Relaxed structures: Na3Ca3AlP4

In Na3Ca3AlP4, one P atom in 16 (4-fold site) was replaced by Si, Se or Sb. All runs used one cell of 44 atoms, in which the atoms and the lattice relaxed.

Na3Ca3AlP4 (P63mc), relaxed in r2SCAN+rVV10:
{"group": "P6_3mc", "cell": {"a": 9.128, "c": 7.0}, "sites": [["Al", "2b", "1/3", "2/3", 0.708], ["Ca", "6c", 0.0514, 0.5257, 0.3287], ["Na", "6c", 0.1352, 0.2705, 0.9992], ["P", "2b", "1/3", "2/3", 0.0535], ["P", "6c", 0.1916, 0.3832, 0.6018]]}

Si substituting for P (4-fold site) in Na3Ca3AlP4 (P63mc), 1 in 16, spin-polarized, relaxed in r2SCAN:
{"group": "P3m1", "cell": {"a": 9.167, "c": 14.13}, "sites": [["Al", "1b", "1/3", "2/3", 0.3554], ["Al", "1b", "1/3", "2/3", 0.8487], ["Al", "1c", "2/3", "1/3", 0.1034], ["Al", "1c", "2/3", "1/3", 0.6044], ["Ca", "3d", 0.048, 0.524, 0.1684], ["Ca", "3d", 0.0516, 0.5258, 0.6637], ["Ca", "3d", 0.5253, 0.0506, 0.9139], ["Ca", "3d", 0.526, 0.052, 0.4153], ["Na", "3d", 0.1342, 0.2685, 0.9981], ["Na", "3d", 0.1358, 0.2715, 0.5011], ["Na", "3d", 0.2692, 0.1346, 0.2503], ["Na", "3d", 0.2723, 0.1362, 0.7475], ["P", "1b", "1/3", "2/3", 0.5271], ["P", "1c", "2/3", "1/3", 0.276], ["P", "1c", "2/3", "1/3", 0.7764], ["P", "3d", 0.191, 0.382, 0.7979], ["P", "3d", 0.1916, 0.3833, 0.3035], ["P", "3d", 0.3838, 0.1919, 0.0512], ["P", "3d", 0.3847, 0.1923, 0.5507], ["Si", "1b", "1/3", "2/3", 0.0247]]}

Si substituting for P (4-fold site) in Na3Ca3AlP4 (P63mc), 1 in 16, spin-polarized, relaxed in PBEsol:
{"group": "P3m1", "cell": {"a": 9.126, "c": 13.977}, "sites": [["Al", "1b", "1/3", "2/3", 0.3546], ["Al", "1b", "1/3", "2/3", 0.8479], ["Al", "1c", "2/3", "1/3", 0.1029], ["Al", "1c", "2/3", "1/3", 0.6038], ["Ca", "3d", 0.0476, 0.5238, 0.1681], ["Ca", "3d", 0.0513, 0.5256, 0.6637], ["Ca", "3d", 0.5249, 0.0498, 0.914], ["Ca", "3d", 0.5258, 0.0515, 0.4152], ["Na", "3d", 0.1346, 0.2693, 0.9994], ["Na", "3d", 0.1357, 0.2714, 0.5022], ["Na", "3d", 0.2691, 0.1345, 0.2512], ["Na", "3d", 0.2723, 0.1361, 0.7486], ["P", "1b", "1/3", "2/3", 0.5277], ["P", "1c", "2/3", "1/3", 0.2767], ["P", "1c", "2/3", "1/3", 0.7772], ["P", "3d", 0.1908, 0.3816, 0.7969], ["P", "3d", 0.1914, 0.3828, 0.3025], ["P", "3d", 0.3834, 0.1917, 0.0503], ["P", "3d", 0.3843, 0.1921, 0.5497], ["Si", "1b", "1/3", "2/3", 0.0254]]}

Si substituting for P (4-fold site) in Na3Ca3AlP4 (P63mc), 1 in 16, spin-polarized, relaxed in r2SCAN+rVV10:
{"group": "P3m1", "cell": {"a": 9.136, "c": 14.081}, "sites": [["Al", "1b", "1/3", "2/3", 0.3553], ["Al", "1b", "1/3", "2/3", 0.8486], ["Al", "1c", "2/3", "1/3", 0.1033], ["Al", "1c", "2/3", "1/3", 0.6042], ["Ca", "3d", 0.0474, 0.5237, 0.1684], ["Ca", "3d", 0.0511, 0.5255, 0.6637], ["Ca", "3d", 0.5251, 0.0501, 0.9139], ["Ca", "3d", 0.5257, 0.0514, 0.4153], ["Na", "3d", 0.1338, 0.2677, 0.998], ["Na", "3d", 0.1353, 0.2707, 0.5012], ["Na", "3d", 0.2683, 0.1341, 0.2503], ["Na", "3d", 0.2715, 0.1357, 0.7476], ["P", "1b", "1/3", "2/3", 0.5272], ["P", "1c", "2/3", "1/3", 0.2761], ["P", "1c", "2/3", "1/3", 0.7765], ["P", "3d", 0.1907, 0.3814, 0.7979], ["P", "3d", 0.1913, 0.3826, 0.3035], ["P", "3d", 0.3831, 0.1916, 0.0512], ["P", "3d", 0.384, 0.192, 0.5507], ["Si", "1b", "1/3", "2/3", 0.0249]]}

Se substituting for P (4-fold site) in Na3Ca3AlP4 (P63mc), 1 in 16, relaxed in r2SCAN:
{"group": "P3m1", "cell": {"a": 9.187, "c": 14.014}, "sites": [["Al", "1b", "1/3", "2/3", 0.3537], ["Al", "1b", "1/3", "2/3", 0.8422], ["Al", "1c", "2/3", "1/3", 0.1025], ["Al", "1c", "2/3", "1/3", 0.6031], ["Ca", "3d", 0.0421, 0.5211, 0.1692], ["Ca", "3d", 0.0492, 0.5246, 0.663], ["Ca", "3d", 0.5257, 0.0514, 0.4153], ["Ca", "3d", 0.5276, 0.0553, 0.9128], ["Na", "3d", 0.1288, 0.2576, 0.9995], ["Na", "3d", 0.1335, 0.2669, 0.4983], ["Na", "3d", 0.2637, 0.1319, 0.2504], ["Na", "3d", 0.2672, 0.1336, 0.7488], ["P", "1b", "1/3", "2/3", 0.5272], ["P", "1c", "2/3", "1/3", 0.2763], ["P", "1c", "2/3", "1/3", 0.7764], ["P", "3d", 0.1916, 0.3831, 0.8036], ["P", "3d", 0.1923, 0.3845, 0.3], ["P", "3d", 0.3836, 0.1918, 0.5513], ["P", "3d", 0.3842, 0.1921, 0.0507], ["Se", "1b", "1/3", "2/3", 0.0307]]}

Se substituting for P (4-fold site) in Na3Ca3AlP4 (P63mc), 1 in 16, relaxed in PBEsol:
{"group": "P3m1", "cell": {"a": 9.147, "c": 13.858}, "sites": [["Al", "1b", "1/3", "2/3", 0.3531], ["Al", "1b", "1/3", "2/3", 0.8424], ["Al", "1c", "2/3", "1/3", 0.1022], ["Al", "1c", "2/3", "1/3", 0.6024], ["Ca", "3d", 0.0417, 0.5209, 0.1689], ["Ca", "3d", 0.0489, 0.5244, 0.6632], ["Ca", "3d", 0.5255, 0.051, 0.4152], ["Ca", "3d", 0.5274, 0.0548, 0.9128], ["Na", "3d", 0.1289, 0.2577, 0.0006], ["Na", "3d", 0.1334, 0.2669, 0.4991], ["Na", "3d", 0.264, 0.132, 0.2516], ["Na", "3d", 0.2671, 0.1335, 0.7496], ["P", "1b", "1/3", "2/3", 0.528], ["P", "1c", "2/3", "1/3", 0.2772], ["P", "1c", "2/3", "1/3", 0.777], ["P", "3d", 0.1912, 0.3824, 0.8028], ["P", "3d", 0.1921, 0.3843, 0.2988], ["P", "3d", 0.3831, 0.1915, 0.5503], ["P", "3d", 0.3838, 0.1919, 0.0498], ["Se", "1b", "1/3", "2/3", 0.0308]]}

Se substituting for P (4-fold site) in Na3Ca3AlP4 (P63mc), 1 in 16, relaxed in r2SCAN+rVV10:
{"group": "P3m1", "cell": {"a": 9.157, "c": 13.96}, "sites": [["Al", "1b", "1/3", "2/3", 0.3535], ["Al", "1b", "1/3", "2/3", 0.8423], ["Al", "1c", "2/3", "1/3", 0.1024], ["Al", "1c", "2/3", "1/3", 0.6029], ["Ca", "3d", 0.0418, 0.5209, 0.169], ["Ca", "3d", 0.0488, 0.5244, 0.6631], ["Ca", "3d", 0.5254, 0.0509, 0.4153], ["Ca", "3d", 0.5273, 0.0547, 0.9129], ["Na", "3d", 0.1284, 0.2569, 0.9996], ["Na", "3d", 0.1331, 0.2662, 0.4983], ["Na", "3d", 0.2631, 0.1315, 0.2504], ["Na", "3d", 0.2663, 0.1331, 0.7489], ["P", "1b", "1/3", "2/3", 0.5273], ["P", "1c", "2/3", "1/3", 0.2765], ["P", "1c", "2/3", "1/3", 0.7765], ["P", "3d", 0.1913, 0.3825, 0.8036], ["P", "3d", 0.192, 0.3839, 0.2999], ["P", "3d", 0.3829, 0.1914, 0.5512], ["P", "3d", 0.3836, 0.1918, 0.0506], ["Se", "1b", "1/3", "2/3", 0.0307]]}

Sb substituting for P (4-fold site) in Na3Ca3AlP4 (P63mc), 1 in 16, relaxed in r2SCAN:
{"group": "P3m1", "cell": {"a": 9.191, "c": 14.177}, "sites": [["Al", "1b", "1/3", "2/3", 0.3556], ["Al", "1b", "1/3", "2/3", 0.8387], ["Al", "1c", "2/3", "1/3", 0.1017], ["Al", "1c", "2/3", "1/3", 0.6045], ["Ca", "3d", 0.0395, 0.5198, 0.1717], ["Ca", "3d", 0.0503, 0.5252, 0.6626], ["Ca", "3d", 0.5256, 0.0512, 0.9147], ["Ca", "3d", 0.5261, 0.0522, 0.4159], ["Na", "3d", 0.133, 0.2659, 0.9984], ["Na", "3d", 0.136, 0.272, 0.5014], ["Na", "3d", 0.2662, 0.1331, 0.251], ["Na", "3d", 0.274, 0.137, 0.7468], ["P", "1b", "1/3", "2/3", 0.5269], ["P", "1c", "2/3", "1/3", 0.2754], ["P", "1c", "2/3", "1/3", 0.7764], ["P", "3d", 0.1908, 0.3816, 0.7959], ["P", "3d", 0.1917, 0.3835, 0.3041], ["P", "3d", 0.3839, 0.1919, 0.0517], ["P", "3d", 0.3854, 0.1927, 0.5504], ["Sb", "1b", "1/3", "2/3", 0.0279]]}

Sb substituting for P (4-fold site) in Na3Ca3AlP4 (P63mc), 1 in 16, relaxed in PBEsol:
{"group": "P3m1", "cell": {"a": 9.151, "c": 14.023}, "sites": [["Al", "1b", "1/3", "2/3", 0.3549], ["Al", "1b", "1/3", "2/3", 0.8379], ["Al", "1c", "2/3", "1/3", 0.1012], ["Al", "1c", "2/3", "1/3", 0.6041], ["Ca", "3d", 0.0389, 0.5194, 0.1716], ["Ca", "3d", 0.0501, 0.525, 0.6627], ["Ca", "3d", 0.5255, 0.051, 0.9148], ["Ca", "3d", 0.526, 0.052, 0.4159], ["Na", "3d", 0.1328, 0.2656, 0.9993], ["Na", "3d", 0.1359, 0.2719, 0.5024], ["Na", "3d", 0.266, 0.133, 0.252], ["Na", "3d", 0.2739, 0.137, 0.7476], ["P", "1b", "1/3", "2/3", 0.5276], ["P", "1c", "2/3", "1/3", 0.276], ["P", "1c", "2/3", "1/3", 0.7772], ["P", "3d", 0.1905, 0.3809, 0.7951], ["P", "3d", 0.1916, 0.3831, 0.303], ["P", "3d", 0.3834, 0.1917, 0.0509], ["P", "3d", 0.385, 0.1925, 0.5494], ["Sb", "1b", "1/3", "2/3", 0.0282]]}

Sb substituting for P (4-fold site) in Na3Ca3AlP4 (P63mc), 1 in 16, relaxed in r2SCAN+rVV10:
{"group": "P3m1", "cell": {"a": 9.16, "c": 14.126}, "sites": [["Al", "1b", "1/3", "2/3", 0.3554], ["Al", "1b", "1/3", "2/3", 0.8387], ["Al", "1c", "2/3", "1/3", 0.1015], ["Al", "1c", "2/3", "1/3", 0.6044], ["Ca", "3d", 0.039, 0.5195, 0.1717], ["Ca", "3d", 0.0498, 0.5249, 0.6626], ["Ca", "3d", 0.5254, 0.0507, 0.9147], ["Ca", "3d", 0.5259, 0.0517, 0.4159], ["Na", "3d", 0.1325, 0.2651, 0.9983], ["Na", "3d", 0.1355, 0.271, 0.5015], ["Na", "3d", 0.2653, 0.1326, 0.2509], ["Na", "3d", 0.2731, 0.1365, 0.7468], ["P", "1b", "1/3", "2/3", 0.527], ["P", "1c", "2/3", "1/3", 0.2756], ["P", "1c", "2/3", "1/3", 0.7765], ["P", "3d", 0.1905, 0.3809, 0.7961], ["P", "3d", 0.1914, 0.3828, 0.3041], ["P", "3d", 0.3832, 0.1916, 0.0517], ["P", "3d", 0.3848, 0.1924, 0.5504], ["Sb", "1b", "1/3", "2/3", 0.0281]]}
